Relaxed structures: Pt5Cu3

One point defect at a time was put into Pt5Cu3: Pt-on-Cu antisite (site 1 of 3); Pt vacancy (site 1 of 5); Pt vacancy (site 4 of 5). The perfect cell has 24 atoms. Its lattice was held, and the atoms relaxed.

Pt5Cu3 (P1), relaxed in r2SCAN:
24
Lattice="4.6877 -1.5859 -5.1545 -5.4738 -4.616 -0.0017 -3.9314 3.0517 -5.1812" pbc="T T T"
Pt -0.798 -0.629 -9.651
Pt -2.36 -2.754 -8.989
Cu -3.131 -0.262 -8.372
Cu 1.567 -0.269 -8.363
Pt -4.706 -2.368 -7.725
Pt -0.009 -2.376 -7.716
Cu -1.577 -4.482 -7.079
Cu -0.801 0.141 -7.087
Cu -7.049 -1.954 -6.464
Cu -2.352 -1.961 -6.455
Cu 2.346 -1.968 -6.445
Pt -3.88 -4.093 -5.86
Pt -3.104 0.53 -5.867
Pt -0.789 -6.2 -5.154
Pt -4.711 -1.569 -5.171
Pt -0.013 -1.576 -5.162
Pt -1.565 -3.673 -4.479
Pt -0.788 0.95 -4.487
Pt -2.35 -1.176 -3.825
Pt 2.347 -1.183 -3.815
Cu -3.897 -3.307 -3.2
Pt 0.001 -0.797 -2.552
Cu -1.567 -2.903 -1.915
Pt -3.87 -2.514 -0.696

Pt5Cu3 (P1), relaxed in PBEsol:
24
Lattice="4.6603 -1.5789 -5.1299 -5.4407 -4.5918 -0.0019 -3.9065 3.0341 -5.1536" pbc="T T T"
Pt -0.792 -0.629 -9.607
Pt -2.346 -2.745 -8.946
Cu -3.112 -0.263 -8.326
Cu 1.557 -0.27 -8.317
Pt -4.678 -2.358 -7.687
Pt -0.009 -2.365 -7.678
Cu -0.794 0.136 -7.053
Cu -1.566 -4.463 -7.047
Cu -2.334 -1.951 -6.425
Cu 2.335 -1.958 -6.416
Cu -7.003 -1.944 -6.433
Pt -3.858 -4.07 -5.822
Pt -3.086 0.529 -5.829
Pt -0.781 -6.169 -5.129
Pt -4.678 -1.563 -5.144
Pt -0.009 -1.57 -5.136
Pt -1.554 -3.656 -4.462
Pt -0.783 0.943 -4.469
Pt -2.337 -1.173 -3.807
Pt 2.332 -1.18 -3.799
Cu -3.874 -3.29 -3.181
Pt 0 -0.793 -2.54
Cu -1.557 -2.891 -1.908
Pt -3.849 -2.498 -0.684

Pt5Cu3 (P1), relaxed in r2SCAN+rVV10:
24
Lattice="4.6672 -1.581 -5.1327 -5.451 -4.598 -0.0038 -3.916 3.0387 -5.1599" pbc="T T T"
Pt -0.797 -0.628 -9.612
Pt -2.354 -2.747 -8.952
Cu -3.12 -0.264 -8.337
Cu 1.558 -0.271 -8.327
Pt -4.689 -2.36 -7.694
Pt -0.011 -2.368 -7.684
Cu -1.572 -4.467 -7.052
Cu -0.8 0.138 -7.058
Cu -2.341 -1.953 -6.43
Cu 2.337 -1.961 -6.419
Cu -7.02 -1.946 -6.44
Pt -3.864 -4.079 -5.837
Pt -3.091 0.526 -5.843
Pt -4.691 -1.564 -5.151
Pt -0.786 -6.177 -5.134
Pt -0.013 -1.572 -5.141
Pt -1.559 -3.659 -4.463
Pt -0.786 0.946 -4.469
Pt -2.343 -1.173 -3.809
Pt 2.335 -1.18 -3.798
Cu -3.882 -3.296 -3.188
Pt 0 -0.794 -2.541
Cu -1.562 -2.893 -1.909
Pt -3.853 -2.505 -0.694

A neutral Pt-on-Cu antisite (site 1 of 3) in Pt5Cu3 (P1), 24-atom cell, relaxed in r2SCAN:
24
Lattice="4.6877 -1.5859 -5.1545 -5.4738 -4.616 -0.0017 -3.9314 3.0517 -5.1812" pbc="T T T"
Pt -0.766 -0.636 -9.669
Pt -2.359 -2.787 -8.992
Pt -3.125 -0.272 -8.355
Cu 1.57 -0.276 -8.35
Pt -4.739 -2.403 -7.715
Cu -1.573 -4.484 -7.084
Cu -0.786 0.136 -7.082
Cu -7.044 -1.948 -6.463
Cu -2.346 -1.97 -6.446
Cu 2.347 -1.962 -6.445
Pt -3.878 -4.091 -5.854
Pt -3.112 0.567 -5.819
Pt -0.786 -6.183 -5.154
Pt -4.697 -1.579 -5.169
Pt -0.025 -1.557 -5.188
Pt -1.59 -3.681 -4.501
Pt -0.793 0.958 -4.494
Pt -2.349 -1.177 -3.821
Pt 2.339 -1.171 -3.822
Cu -3.905 -3.304 -3.2
Pt -4.688 -0.8 -2.569
Pt -0.009 -0.765 -2.543
Cu -1.575 -2.905 -1.922
Pt -3.857 -2.519 -0.715

A neutral Pt-on-Cu antisite (site 1 of 3) in Pt5Cu3 (P1), 24-atom cell, relaxed in PBEsol:
24
Lattice="4.6603 -1.5789 -5.1299 -5.4407 -4.5918 -0.0019 -3.9065 3.0341 -5.1536" pbc="T T T"
Pt -0.763 -0.635 -9.623
Pt -2.344 -2.775 -8.95
Pt -3.107 -0.27 -8.312
Cu 1.561 -0.276 -8.307
Pt -4.707 -2.39 -7.678
Pt -0.001 -2.374 -7.685
Cu -1.562 -4.463 -7.051
Cu -0.779 0.132 -7.048
Cu -2.329 -1.961 -6.415
Cu 2.335 -1.953 -6.417
Cu -6.998 -1.939 -6.432
Pt -3.856 -4.068 -5.819
Pt -3.091 0.561 -5.786
Pt -0.02 -1.553 -5.16
Pt -0.779 -6.155 -5.129
Pt -4.667 -1.57 -5.143
Pt -1.578 -3.663 -4.481
Pt -0.784 0.949 -4.474
Pt -2.335 -1.173 -3.803
Pt 2.326 -1.167 -3.806
Cu -3.881 -3.286 -3.182
Pt -0.008 -0.763 -2.53
Cu -1.566 -2.891 -1.912
Pt -3.838 -2.504 -0.704

A neutral Pt-on-Cu antisite (site 1 of 3) in Pt5Cu3 (P1), 24-atom cell, relaxed in r2SCAN+rVV10:
24
Lattice="4.6672 -1.581 -5.1327 -5.451 -4.598 -0.0038 -3.916 3.0387 -5.1599" pbc="T T T"
Pt -0.765 -0.635 -9.63
Pt -2.353 -2.78 -8.956
Pt -3.116 -0.273 -8.321
Cu 1.562 -0.279 -8.314
Pt -4.722 -2.395 -7.684
Cu -1.568 -4.468 -7.057
Cu -0.785 0.134 -7.054
Cu -2.336 -1.963 -6.42
Cu 2.337 -1.955 -6.419
Cu -7.015 -1.941 -6.439
Pt -3.862 -4.076 -5.832
Pt -3.098 0.563 -5.795
Pt -4.678 -1.573 -5.15
Pt -0.025 -1.552 -5.168
Pt -0.783 -6.16 -5.134
Pt -1.584 -3.667 -4.485
Pt -0.788 0.954 -4.476
Pt -2.341 -1.174 -3.804
Pt 2.327 -1.167 -3.806
Cu -3.889 -3.293 -3.187
Pt -4.671 -0.797 -2.559
Pt -0.01 -0.762 -2.531
Cu -1.569 -2.894 -1.915
Pt -3.841 -2.51 -0.713

A neutral Pt vacancy (site 1 of 5) in Pt5Cu3 (P1), 24-atom cell, relaxed in r2SCAN:
23
Lattice="4.6877 -1.5859 -5.1545 -5.4738 -4.616 -0.0017 -3.9314 3.0517 -5.1812" pbc="T T T"
Pt -0.783 -0.6 -9.675
Pt -2.406 -2.756 -9.015
Cu -3.133 -0.258 -8.367
Pt -4.706 -2.403 -7.776
Pt -0.017 -2.37 -7.711
Cu -1.56 -4.499 -7.062
Cu -0.805 0.143 -7.095
Cu -2.359 -1.958 -6.453
Cu -7.085 -1.948 -6.45
Pt -3.858 -4.107 -5.865
Pt -3.123 0.581 -5.848
Pt -4.722 -1.563 -5.18
Pt -0.001 -1.594 -5.147
Pt -1.542 -3.727 -4.488
Pt -0.794 0.955 -4.498
Pt -2.344 -1.17 -3.816
Pt 2.386 -1.198 -3.837
Cu -3.889 -3.307 -3.196
Cu -3.136 1.341 -3.246
Pt 0.003 -0.739 -2.479
Cu -1.555 -2.891 -1.915
Cu -2.308 -0.392 -1.266
Pt -3.91 -2.563 -0.679

A neutral Pt vacancy (site 1 of 5) in Pt5Cu3 (P1), 24-atom cell, relaxed in PBEsol:
23
Lattice="4.6603 -1.5789 -5.1299 -5.4407 -4.5918 -0.0019 -3.9065 3.0341 -5.1536" pbc="T T T"
Pt -0.781 -0.6 -9.629
Pt -2.389 -2.747 -8.972
Cu 1.544 -0.247 -8.352
Cu -3.116 -0.259 -8.32
Pt -4.679 -2.39 -7.736
Pt -0.017 -2.361 -7.676
Cu -0.798 0.138 -7.06
Cu -1.552 -4.478 -7.029
Cu -7.033 -1.94 -6.419
Cu -2.342 -1.947 -6.424
Pt -3.84 -4.084 -5.829
Pt -3.101 0.58 -5.807
Pt -4.687 -1.555 -5.155
Pt 0.001 -1.589 -5.122
Pt -1.535 -3.709 -4.471
Pt -0.785 0.948 -4.474
Pt -2.327 -1.168 -3.799
Pt 2.37 -1.192 -3.821
Cu -3.866 -3.288 -3.178
Pt 0.007 -0.74 -2.469
Cu -1.542 -2.878 -1.908
Cu -2.295 -0.387 -1.263
Pt -3.885 -2.547 -0.671

A neutral Pt vacancy (site 1 of 5) in Pt5Cu3 (P1), 24-atom cell, relaxed in r2SCAN+rVV10:
23
Lattice="4.6672 -1.581 -5.1327 -5.451 -4.598 -0.0038 -3.916 3.0387 -5.1599" pbc="T T T"
Pt -0.78 -0.596 -9.639
Pt -2.401 -2.749 -8.98
Cu -3.122 -0.26 -8.33
Pt -4.691 -2.396 -7.746
Pt -0.02 -2.362 -7.68
Cu -0.805 0.139 -7.066
Cu -1.557 -4.482 -7.034
Cu -7.053 -1.942 -6.426
Cu -2.349 -1.95 -6.429
Pt -3.844 -4.093 -5.844
Pt -3.108 0.579 -5.821
Pt -4.702 -1.557 -5.161
Pt -0.001 -1.591 -5.125
Pt -1.536 -3.716 -4.474
Pt -0.788 0.95 -4.477
Pt -2.334 -1.169 -3.8
Pt 2.373 -1.194 -3.82
Cu -3.872 -3.294 -3.186
Cu -3.125 1.334 -3.232
Pt 0.003 -0.733 -2.462
Cu -1.548 -2.881 -1.911
Cu -2.298 -0.388 -1.262
Pt -3.894 -2.557 -0.679

A neutral Pt vacancy (site 4 of 5) in Pt5Cu3 (P1), 24-atom cell, relaxed in r2SCAN:
23
Lattice="4.6877 -1.5859 -5.1545 -5.4738 -4.616 -0.0017 -3.9314 3.0517 -5.1812" pbc="T T T"
Pt -0.819 -0.576 -9.634
Pt -2.376 -2.738 -8.981
Cu 1.557 -0.257 -8.367
Cu -3.119 -0.22 -8.39
Pt -4.775 -2.384 -7.73
Pt 0.01 -2.354 -7.719
Cu -1.57 -4.482 -7.075
Cu -0.812 0.165 -7.111
Cu -7.068 -1.962 -6.491
Cu -2.347 -1.974 -6.453
Cu 2.354 -1.947 -6.42
Pt -3.108 0.537 -5.878
Pt -3.87 -4.107 -5.834
Pt -4.712 -1.576 -5.174
Pt 0.042 -1.57 -5.141
Pt 4.645 -1.582 -5.137
Pt -1.589 -3.74 -4.468
Pt -0.777 0.933 -4.491
Pt -2.328 -1.206 -3.839
Cu -3.878 -3.357 -3.208
Pt 0.042 -0.785 -2.558
Cu -1.567 -2.918 -1.922
Pt -3.866 -2.496 -0.688

A neutral Pt vacancy (site 4 of 5) in Pt5Cu3 (P1), 24-atom cell, relaxed in PBEsol:
23
Lattice="4.6603 -1.5789 -5.1299 -5.4407 -4.5918 -0.0019 -3.9065 3.0341 -5.1536" pbc="T T T"
Pt -0.814 -0.576 -9.59
Pt -2.361 -2.729 -8.94
Cu 1.547 -0.257 -8.321
Cu -3.103 -0.223 -8.34
Pt -4.741 -2.373 -7.692
Pt 0.008 -2.344 -7.682
Cu -0.807 0.16 -7.074
Cu -1.559 -4.463 -7.045
Cu -7.022 -1.953 -6.457
Cu -2.33 -1.962 -6.422
Cu 2.345 -1.939 -6.395
Pt -3.848 -4.087 -5.796
Pt -3.092 0.535 -5.835
Pt -4.682 -1.568 -5.148
Pt 0.047 -1.566 -5.116
Pt 4.622 -1.575 -5.114
Pt -1.573 -3.716 -4.452
Pt -0.771 0.926 -4.473
Pt -2.315 -1.199 -3.821
Cu -3.854 -3.337 -3.192
Pt 0.042 -0.783 -2.546
Cu -1.555 -2.903 -1.915
Pt -3.845 -2.484 -0.681

A neutral Pt vacancy (site 4 of 5) in Pt5Cu3 (P1), 24-atom cell, relaxed in r2SCAN+rVV10:
23
Lattice="4.6672 -1.581 -5.1327 -5.451 -4.598 -0.0038 -3.916 3.0387 -5.1599" pbc="T T T"
Pt -0.822 -0.571 -9.593
Pt -2.372 -2.731 -8.944
Cu -3.11 -0.223 -8.352
Cu 1.548 -0.26 -8.331
Pt -4.761 -2.378 -7.7
Pt 0.006 -2.345 -7.688
Cu -1.564 -4.467 -7.051
Cu -0.814 0.164 -7.081
Cu -7.039 -1.956 -6.468
Cu -2.337 -1.966 -6.427
Cu 2.346 -1.94 -6.397
Pt -3.853 -4.093 -5.81
Pt -3.097 0.533 -5.849
Pt -4.694 -1.569 -5.154
Pt 0.046 -1.567 -5.12
Pt 4.623 -1.577 -5.116
Pt -1.582 -3.725 -4.452
Pt -0.774 0.929 -4.474
Pt -2.319 -1.202 -3.821
Cu -3.86 -3.347 -3.198
Pt 0.047 -0.783 -2.549
Cu -1.559 -2.905 -1.914
Pt -3.849 -2.489 -0.689
